Relaxed structures: RuNi2Pt2Pd

Biaxial strain was applied to RuNi2Pt2Pd in the (001) plane. Positive strain is tensile. Indices refer to the conventional cell of the ordered crystal (P4/mmm). The atoms and the rest of the lattice relaxed, so that the only stress is the imposed one.

RuNi2Pt2Pd (P4/mmm), -2% biaxial strain in the (001) plane, spin-polarized, relaxed in PBEsol:
{"group": "P4/mmm", "cell": {"a": 2.637, "c": 11.19}, "sites": [["Ni", "2g", 0, 0, 0.338], ["Pd", "1d", 0.5, 0.5, 0.5], ["Pt", "2h", 0.5, 0.5, 0.1739], ["Ru", "1a", 0, 0, 0]]}

RuNi2Pt2Pd (P4/mmm), -1% biaxial strain in the (001) plane, spin-polarized, relaxed in PBEsol:
{"group": "P4/mmm", "cell": {"a": 2.664, "c": 11.056}, "sites": [["Ni", "2g", 0, 0, 0.3384], ["Pd", "1d", 0.5, 0.5, 0.5], ["Pt", "2h", 0.5, 0.5, 0.1743], ["Ru", "1a", 0, 0, 0]]}

RuNi2Pt2Pd (P4/mmm), +1% biaxial strain in the (001) plane, spin-polarized, relaxed in PBEsol:
{"group": "P4/mmm", "cell": {"a": 2.717, "c": 10.778}, "sites": [["Ni", "2g", 0, 0, 0.3392], ["Pd", "1d", 0.5, 0.5, 0.5], ["Pt", "2h", 0.5, 0.5, 0.1755], ["Ru", "1a", 0, 0, 0]]}

RuNi2Pt2Pd (P4/mmm), +2% biaxial strain in the (001) plane, spin-polarized, relaxed in PBEsol:
{"group": "P4/mmm", "cell": {"a": 2.744, "c": 10.632}, "sites": [["Ni", "2g", 0, 0, 0.3396], ["Pd", "1d", 0.5, 0.5, 0.5], ["Pt", "2h", 0.5, 0.5, 0.1763], ["Ru", "1a", 0, 0, 0]]}

RuNi2Pt2Pd (P4/mmm), +2% biaxial strain in the (001) plane, other dimensions held, spin-polarized, relaxed in PBEsol:
{"group": "P4/mmm", "cell": {"a": 2.744, "c": 10.92}, "sites": [["Ni", "2g", 0, 0, 0.3382], ["Pd", "1d", 0.5, 0.5, 0.5], ["Pt", "2h", 0.5, 0.5, 0.1742], ["Ru", "1a", 0, 0, 0]]}
